Relaxed structures: SnPbCd2SeTe3

In SnPbCd2SeTe3, every Cd atom was replaced by Be, Mg or Zn. Each began in the structure of SnPbCd2SeTe3, and the atoms and the lattice relaxed within its symmetry.

SnPbCd2SeTe3 (Pm), relaxed in HSE06 (our DFT code):
{"group": "Pm", "cell": {"a": 7.692, "b": 4.435, "c": 8.452, "beta": 107.32}, "sites": [["Cd", "1a", 0.8624, 0, 0.4162], ["Cd", "1b", 0.3432, 0.5, 0.4415], ["Pb", "1b", 0.1942, 0.5, 0.9954], ["Se", "1b", 0.9832, 0.5, 0.3047], ["Sn", "1a", 0.7071, 0, 0.9742], ["Te", "1a", 0.4727, 0, 0.2978], ["Te", "1a", 0.9642, 0, 0.7758], ["Te", "1b", 0.473, 0.5, 0.7943]]}

SnPbCd2SeTe3 (Pm), relaxed in BEEF-vdW (VASP):
{"group": "Pm", "cell": {"a": 7.821, "b": 4.514, "c": 8.618, "beta": 107.29}, "sites": [["Cd", "1a", 0.8631, 0, 0.4187], ["Cd", "1b", 0.3431, 0.5, 0.4413], ["Pb", "1b", 0.1946, 0.5, 0.9946], ["Se", "1b", 0.9818, 0.5, 0.3028], ["Sn", "1a", 0.7065, 0, 0.9739], ["Te", "1a", 0.473, 0, 0.2977], ["Te", "1a", 0.9654, 0, 0.7771], ["Te", "1b", 0.4724, 0.5, 0.794]]}

SnPbCd2SeTe3 (Pm), relaxed in r2SCAN50+SOC (our DFT code):
{"group": "Pm", "cell": {"a": 7.623, "b": 4.389, "c": 8.471, "beta": 107.24}, "sites": [["Cd", "1a", 0.8615, 0, 0.4159], ["Cd", "1b", 0.3428, 0.5, 0.4398], ["Pb", "1b", 0.1941, 0.5, 0.9895], ["Se", "1b", 0.9844, 0.5, 0.3117], ["Sn", "1a", 0.7061, 0, 0.9717], ["Te", "1a", 0.4744, 0, 0.3029], ["Te", "1a", 0.9639, 0, 0.7761], ["Te", "1b", 0.4729, 0.5, 0.7925]]}

SnPbCd2SeTe3 (Pm), relaxed in LDA (CP2K):
{"group": "Pm", "cell": {"a": 7.521, "b": 4.347, "c": 8.258, "beta": 107.49}, "sites": [["Cd", "1a", 0.8635, 0, 0.4179], ["Cd", "1b", 0.3414, 0.5, 0.4416], ["Pb", "1b", 0.1954, 0.5, 0.997], ["Se", "1b", 0.9778, 0.5, 0.2952], ["Sn", "1a", 0.7114, 0, 0.9825], ["Te", "1a", 0.4709, 0, 0.2929], ["Te", "1a", 0.9672, 0, 0.7765], ["Te", "1b", 0.4724, 0.5, 0.7964]]}

SnPbBe2SeTe3 (Pm), relaxed in PBEsol (our DFT code):
{"group": "Pm", "cell": {"a": 6.903, "b": 3.991, "c": 8.106, "beta": 106.14}, "sites": [["Be", "1a", 0.8705, 0, 0.4203], ["Be", "1b", 0.3351, 0.5, 0.4348], ["Pb", "1b", 0.1893, 0.5, 0.997], ["Se", "1b", 0.9967, 0.5, 0.3484], ["Sn", "1a", 0.7075, 0, 0.9648], ["Te", "1a", 0.4877, 0, 0.3393], ["Te", "1a", 0.961, 0, 0.7385], ["Te", "1b", 0.452, 0.5, 0.7569]]}

SnPbBe2SeTe3 (Pm), relaxed in r2SCAN (our DFT code):
{"group": "Pm", "cell": {"a": 6.972, "b": 4.026, "c": 8.374, "beta": 105.85}, "sites": [["Be", "1a", 0.872, 0, 0.4258], ["Be", "1b", 0.3334, 0.5, 0.4326], ["Pb", "1b", 0.1918, 0.5, 0.988], ["Se", "1b", 0.9987, 0.5, 0.3572], ["Sn", "1a", 0.7017, 0, 0.955], ["Te", "1a", 0.4888, 0, 0.3452], ["Te", "1a", 0.9608, 0, 0.7417], ["Te", "1b", 0.4529, 0.5, 0.7544]]}

SnPbBe2SeTe3 (Pm), relaxed in BEEF-vdW (VASP):
{"group": "Pm", "cell": {"a": 7.038, "b": 4.064, "c": 8.446, "beta": 105.84}, "sites": [["Be", "1a", 0.8724, 0, 0.4271], ["Be", "1b", 0.3337, 0.5, 0.4331], ["Pb", "1b", 0.1923, 0.5, 0.9886], ["Se", "1b", 0.9984, 0.5, 0.356], ["Sn", "1a", 0.7015, 0, 0.9565], ["Te", "1a", 0.4893, 0, 0.346], ["Te", "1a", 0.9604, 0, 0.7404], ["Te", "1b", 0.4519, 0.5, 0.7524]]}

SnPbBe2SeTe3 (Pm), relaxed in r2SCAN+rVV10 (our DFT code):
{"group": "Pm", "cell": {"a": 6.939, "b": 4.008, "c": 8.263, "beta": 105.95}, "sites": [["Be", "1a", 0.8719, 0, 0.4236], ["Be", "1b", 0.3342, 0.5, 0.4338], ["Pb", "1b", 0.1906, 0.5, 0.9924], ["Se", "1b", 0.9981, 0.5, 0.3532], ["Sn", "1a", 0.7038, 0, 0.9585], ["Te", "1a", 0.4883, 0, 0.3422], ["Te", "1a", 0.9607, 0, 0.7405], ["Te", "1b", 0.4524, 0.5, 0.7559]]}

SnPbBe2SeTe3 (Pm), relaxed in r2SCAN50+SOC (our DFT code):
{"group": "Pm", "cell": {"a": 6.893, "b": 3.973, "c": 8.476, "beta": 105.6}, "sites": [["Be", "1a", 0.87, 0, 0.4261], ["Be", "1b", 0.3331, 0.5, 0.4293], ["Pb", "1b", 0.1915, 0.5, 0.9766], ["Se", "1b", 0.9994, 0.5, 0.3645], ["Sn", "1a", 0.7001, 0, 0.9537], ["Te", "1a", 0.491, 0, 0.3506], ["Te", "1a", 0.959, 0, 0.744], ["Te", "1b", 0.456, 0.5, 0.7552]]}

SnPbMg2SeTe3 (Pm), relaxed in PBEsol (our DFT code):
{"group": "Pm", "cell": {"a": 7.564, "b": 4.371, "c": 8.217, "beta": 107.43}, "sites": [["Mg", "1a", 0.8613, 0, 0.4067], ["Mg", "1b", 0.3369, 0.5, 0.439], ["Pb", "1b", 0.1948, 0.5, 0.9997], ["Se", "1b", 0.9826, 0.5, 0.307], ["Sn", "1a", 0.7137, 0, 0.9819], ["Te", "1a", 0.4708, 0, 0.2993], ["Te", "1a", 0.9644, 0, 0.7699], ["Te", "1b", 0.4756, 0.5, 0.7964]]}

SnPbMg2SeTe3 (Pm), relaxed in r2SCAN (our DFT code):
{"group": "Pm", "cell": {"a": 7.633, "b": 4.403, "c": 8.359, "beta": 107.34}, "sites": [["Mg", "1a", 0.8609, 0, 0.4053], ["Mg", "1b", 0.338, 0.5, 0.4385], ["Pb", "1b", 0.1933, 0.5, 0.9963], ["Se", "1b", 0.9876, 0.5, 0.3186], ["Sn", "1a", 0.7107, 0, 0.9734], ["Te", "1a", 0.473, 0, 0.3063], ["Te", "1a", 0.9632, 0, 0.7683], ["Te", "1b", 0.4733, 0.5, 0.7933]]}

SnPbMg2SeTe3 (Pm), relaxed in BEEF-vdW (VASP):
{"group": "Pm", "cell": {"a": 7.723, "b": 4.454, "c": 8.513, "beta": 107.28}, "sites": [["Mg", "1a", 0.8632, 0, 0.4114], ["Mg", "1b", 0.3365, 0.5, 0.4359], ["Pb", "1b", 0.1955, 0.5, 0.994], ["Se", "1b", 0.986, 0.5, 0.3194], ["Sn", "1a", 0.708, 0, 0.9724], ["Te", "1a", 0.4754, 0, 0.3084], ["Te", "1a", 0.9641, 0, 0.7697], ["Te", "1b", 0.4713, 0.5, 0.7887]]}

SnPbMg2SeTe3 (Pm), relaxed in r2SCAN+rVV10 (our DFT code):
{"group": "Pm", "cell": {"a": 7.583, "b": 4.377, "c": 8.294, "beta": 107.32}, "sites": [["Mg", "1a", 0.8605, 0, 0.4046], ["Mg", "1b", 0.3384, 0.5, 0.4402], ["Pb", "1b", 0.1927, 0.5, 0.9984], ["Se", "1b", 0.9867, 0.5, 0.3152], ["Sn", "1a", 0.7127, 0, 0.976], ["Te", "1a", 0.4718, 0, 0.3039], ["Te", "1a", 0.9634, 0, 0.7669], ["Te", "1b", 0.4739, 0.5, 0.7948]]}

SnPbMg2SeTe3 (Pm), relaxed in r2SCAN50+SOC (our DFT code):
{"group": "Pm", "cell": {"a": 7.566, "b": 4.356, "c": 8.365, "beta": 107.32}, "sites": [["Mg", "1a", 0.8606, 0, 0.4072], ["Mg", "1b", 0.337, 0.5, 0.4356], ["Pb", "1b", 0.1948, 0.5, 0.9902], ["Se", "1b", 0.9873, 0.5, 0.3228], ["Sn", "1a", 0.7091, 0, 0.9728], ["Te", "1a", 0.4744, 0, 0.3086], ["Te", "1a", 0.9626, 0, 0.771], ["Te", "1b", 0.4741, 0.5, 0.7918]]}

SnPbZn2SeTe3 (Pm), relaxed in PBEsol (our DFT code):
{"group": "Pm", "cell": {"a": 7.293, "b": 4.215, "c": 8.162, "beta": 107.1}, "sites": [["Pb", "1b", 0.1933, 0.5, 0.9983], ["Se", "1b", 0.9871, 0.5, 0.3226], ["Sn", "1a", 0.71, 0, 0.976], ["Te", "1a", 0.4799, 0, 0.3168], ["Te", "1a", 0.9622, 0, 0.7576], ["Te", "1b", 0.4643, 0.5, 0.7779], ["Zn", "1a", 0.864, 0, 0.4144], ["Zn", "1b", 0.3392, 0.5, 0.4365]]}

SnPbZn2SeTe3 (Pm), relaxed in r2SCAN (our DFT code):
{"group": "Pm", "cell": {"a": 7.358, "b": 4.248, "c": 8.361, "beta": 106.76}, "sites": [["Pb", "1b", 0.1934, 0.5, 0.9931], ["Se", "1b", 0.9902, 0.5, 0.3321], ["Sn", "1a", 0.7052, 0, 0.9662], ["Te", "1a", 0.4821, 0, 0.3232], ["Te", "1a", 0.9626, 0, 0.7587], ["Te", "1b", 0.4631, 0.5, 0.7746], ["Zn", "1a", 0.8646, 0, 0.4168], ["Zn", "1b", 0.3388, 0.5, 0.4353]]}

SnPbZn2SeTe3 (Pm), relaxed in BEEF-vdW (VASP):
{"group": "Pm", "cell": {"a": 7.498, "b": 4.324, "c": 8.505, "beta": 106.82}, "sites": [["Pb", "1b", 0.1928, 0.5, 0.9919], ["Se", "1b", 0.9906, 0.5, 0.3288], ["Sn", "1a", 0.703, 0, 0.9671], ["Te", "1a", 0.4828, 0, 0.3217], ["Te", "1a", 0.9615, 0, 0.7611], ["Te", "1b", 0.4622, 0.5, 0.7755], ["Zn", "1a", 0.8662, 0, 0.4179], ["Zn", "1b", 0.341, 0.5, 0.4359]]}

SnPbZn2SeTe3 (Pm), relaxed in r2SCAN+rVV10 (our DFT code):
{"group": "Pm", "cell": {"a": 7.309, "b": 4.221, "c": 8.273, "beta": 106.84}, "sites": [["Pb", "1b", 0.1926, 0.5, 0.9964], ["Se", "1b", 0.9893, 0.5, 0.3282], ["Sn", "1a", 0.7077, 0, 0.9693], ["Te", "1a", 0.481, 0, 0.3205], ["Te", "1a", 0.9626, 0, 0.757], ["Te", "1b", 0.4631, 0.5, 0.7761], ["Zn", "1a", 0.8643, 0, 0.4154], ["Zn", "1b", 0.3394, 0.5, 0.437]]}

SnPbZn2SeTe3 (Pm), relaxed in r2SCAN50+SOC (our DFT code):
{"group": "Pm", "cell": {"a": 7.312, "b": 4.211, "c": 8.432, "beta": 106.64}, "sites": [["Pb", "1b", 0.1938, 0.5, 0.9839], ["Se", "1b", 0.9909, 0.5, 0.3384], ["Sn", "1a", 0.7037, 0, 0.965], ["Te", "1a", 0.4832, 0, 0.3262], ["Te", "1a", 0.9616, 0, 0.7619], ["Te", "1b", 0.4654, 0.5, 0.7754], ["Zn", "1a", 0.8633, 0, 0.4168], ["Zn", "1b", 0.3381, 0.5, 0.4323]]}

SnPbZn2SeTe3 (Pm), relaxed in LDA (CP2K):
{"group": "Pm", "cell": {"a": 7.233, "b": 4.182, "c": 8.092, "beta": 107.17}, "sites": [["Pb", "1b", 0.1941, 0.5, 0.9943], ["Se", "1b", 0.9862, 0.5, 0.323], ["Sn", "1a", 0.7107, 0, 0.978], ["Te", "1a", 0.4792, 0, 0.317], ["Te", "1a", 0.9633, 0, 0.7595], ["Te", "1b", 0.4652, 0.5, 0.7789], ["Zn", "1a", 0.8631, 0, 0.414], ["Zn", "1b", 0.3381, 0.5, 0.4353]]}

SnPbZn2SeTe3 (Pm), held on the lattice of SnPbCd2SeTe3, relaxed in HSE06 (our DFT code):
{"group": "Pm", "cell": {"a": 7.692, "b": 4.435, "c": 8.452, "beta": 107.32}, "sites": [["Pb", "1b", 0.1974, 0.5, 0.9831], ["Se", "1b", 0.9915, 0.5, 0.3392], ["Sn", "1a", 0.7, 0, 0.9622], ["Te", "1a", 0.4816, 0, 0.3266], ["Te", "1a", 0.9625, 0, 0.7674], ["Te", "1b", 0.4682, 0.5, 0.7761], ["Zn", "1a", 0.8643, 0, 0.4177], ["Zn", "1b", 0.3345, 0.5, 0.4278]]}

SnPbZn2SeTe3 (Pm), held on the lattice of SnPbCd2SeTe3, relaxed in PBEsol (our DFT code):
{"group": "Pm", "cell": {"a": 7.589, "b": 4.384, "c": 8.313, "beta": 107.5}, "sites": [["Pb", "1b", 0.1965, 0.5, 0.9892], ["Se", "1b", 0.9899, 0.5, 0.3324], ["Sn", "1a", 0.7035, 0, 0.9686], ["Te", "1a", 0.4812, 0, 0.3237], ["Te", "1a", 0.9621, 0, 0.7641], ["Te", "1b", 0.4667, 0.5, 0.7766], ["Zn", "1a", 0.8642, 0, 0.4159], ["Zn", "1b", 0.3358, 0.5, 0.4295]]}

SnPbZn2SeTe3 (Pm), held on the lattice of SnPbCd2SeTe3, relaxed in r2SCAN (our DFT code):
{"group": "Pm", "cell": {"a": 7.689, "b": 4.437, "c": 8.458, "beta": 107.3}, "sites": [["Pb", "1b", 0.1966, 0.5, 0.9832], ["Se", "1b", 0.9923, 0.5, 0.3412], ["Sn", "1a", 0.7003, 0, 0.9609], ["Te", "1a", 0.4821, 0, 0.3291], ["Te", "1a", 0.9624, 0, 0.765], ["Te", "1b", 0.4672, 0.5, 0.7746], ["Zn", "1a", 0.8647, 0, 0.418], ["Zn", "1b", 0.3345, 0.5, 0.428]]}

SnPbZn2SeTe3 (Pm), held on the lattice of SnPbCd2SeTe3, relaxed in BEEF-vdW (VASP):
{"group": "Pm", "cell": {"a": 7.821, "b": 4.514, "c": 8.617, "beta": 107.29}, "sites": [["Pb", "1b", 0.1965, 0.5, 0.9817], ["Se", "1b", 0.9917, 0.5, 0.3381], ["Sn", "1a", 0.6996, 0, 0.962], ["Te", "1a", 0.4817, 0, 0.327], ["Te", "1a", 0.9627, 0, 0.7676], ["Te", "1b", 0.4677, 0.5, 0.776], ["Zn", "1a", 0.864, 0, 0.4194], ["Zn", "1b", 0.3359, 0.5, 0.4283]]}

SnPbZn2SeTe3 (Pm), held on the lattice of SnPbCd2SeTe3, relaxed in r2SCAN+rVV10 (our DFT code):
{"group": "Pm", "cell": {"a": 7.623, "b": 4.401, "c": 8.395, "beta": 107.34}, "sites": [["Pb", "1b", 0.1959, 0.5, 0.9872], ["Se", "1b", 0.9914, 0.5, 0.3371], ["Sn", "1a", 0.7026, 0, 0.9636], ["Te", "1a", 0.4816, 0, 0.3269], ["Te", "1a", 0.9624, 0, 0.7633], ["Te", "1b", 0.4664, 0.5, 0.7756], ["Zn", "1a", 0.8642, 0, 0.4162], ["Zn", "1b", 0.3355, 0.5, 0.4301]]}

SnPbZn2SeTe3 (Pm), held on the lattice of SnPbCd2SeTe3, relaxed in r2SCAN50+SOC (our DFT code):
{"group": "Pm", "cell": {"a": 7.626, "b": 4.388, "c": 8.47, "beta": 107.35}, "sites": [["Pb", "1b", 0.1964, 0.5, 0.976], ["Se", "1b", 0.9924, 0.5, 0.3462], ["Sn", "1a", 0.7004, 0, 0.9609], ["Te", "1a", 0.4834, 0, 0.3315], ["Te", "1a", 0.9618, 0, 0.7675], ["Te", "1b", 0.4691, 0.5, 0.7764], ["Zn", "1a", 0.8626, 0, 0.4162], ["Zn", "1b", 0.3339, 0.5, 0.4252]]}
